Relaxed structures: PdTe

One point defect at a time was put into PdTe: Te vacancy; H interstitial. The perfect cell has 28 atoms. Its lattice was held, and the atoms relaxed.

PdTe (R-3m), relaxed in r2SCAN+rVV10:
{"group": "R-3m", "cell": {"a": 4.003, "c": 19.566}, "sites": [["Pd", "6c", 0, 0, 0.1315], ["Te", "6c", 0, 0, 0.4026]]}

PdTe (R-3m), relaxed in rVV10:
{"group": "R-3m", "cell": {"a": 4.081, "c": 20.036}, "sites": [["Pd", "6c", 0, 0, 0.1311], ["Te", "6c", 0, 0, 0.4022]]}

A neutral Te vacancy in PdTe (R-3m), 28-atom cell, relaxed in r2SCAN+rVV10:
{"group": "R3", "cell": {"a": 10.591, "c": 19.566}, "sites": [["Pd", "3a", 0, 0, 0.0129], ["Pd", "3a", 0, 0, 0.2802], ["Pd", "9b", 0.0417, 0.7791, 0.6742], ["Pd", "9b", 0.0704, 0.8322, 0.9382], ["Pd", "9b", 0.124, 0.4268, 0.0133], ["Pd", "9b", 0.1533, 0.4541, 0.274], ["Te", "3a", 0, 0, 0.7014], ["Te", "9b", 0.0237, 0.8064, 0.4117], ["Te", "9b", 0.0595, 0.8112, 0.2214], ["Te", "9b", 0.1494, 0.4281, 0.744], ["Te", "9b", 0.1528, 0.4137, 0.5434]]}

A neutral Te vacancy in PdTe (R-3m), 28-atom cell, relaxed in rVV10:
{"group": "R3", "cell": {"a": 10.796, "c": 20.036}, "sites": [["Pd", "3a", 0, 0, 0.5786], ["Pd", "3a", 0, 0, 0.8437], ["Pd", "9b", 0.0338, 0.2396, 0.5102], ["Pd", "9b", 0.0353, 0.2157, 0.249], ["Pd", "9b", 0.1147, 0.7105, 0.8485], ["Pd", "9b", 0.164, 0.7346, 0.5865], ["Te", "3a", 0, 0, 0.1548], ["Te", "9b", 0.0527, 0.2378, 0.7792], ["Te", "9b", 0.0702, 0.254, 0.9807], ["Te", "9b", 0.1404, 0.6941, 0.1118], ["Te", "9b", 0.1437, 0.7249, 0.3042]]}

A neutral H interstitial in PdTe (R-3m), 28-atom cell, relaxed in r2SCAN+rVV10:
{"group": "R-3", "cell": {"a": 10.591, "c": 19.566}, "sites": [["H", "3b", 0, 0, 0.5], ["Pd", "6c", 0, 0, 0.4105], ["Pd", "18f", 0.0438, 0.8367, 0.3081], ["Pd", "18f", 0.047, 0.8068, 0.0351], ["Te", "6c", 0, 0, 0.0962], ["Te", "18f", 0.0307, 0.7722, 0.5775], ["Te", "18f", 0.0516, 0.8109, 0.7687]]}

A neutral H interstitial in PdTe (R-3m), 28-atom cell, relaxed in rVV10:
{"group": "R-3", "cell": {"a": 10.796, "c": 20.036}, "sites": [["H", "3a", 0, 0, 0], ["Pd", "6c", 0, 0, 0.0896], ["Pd", "18f", 0.0436, 0.2093, 0.8082], ["Pd", "18f", 0.0493, 0.2401, 0.5356], ["Te", "6c", 0, 0, 0.4027], ["Te", "18f", 0.0307, 0.2589, 0.0751], ["Te", "18f", 0.0504, 0.2406, 0.267]]}
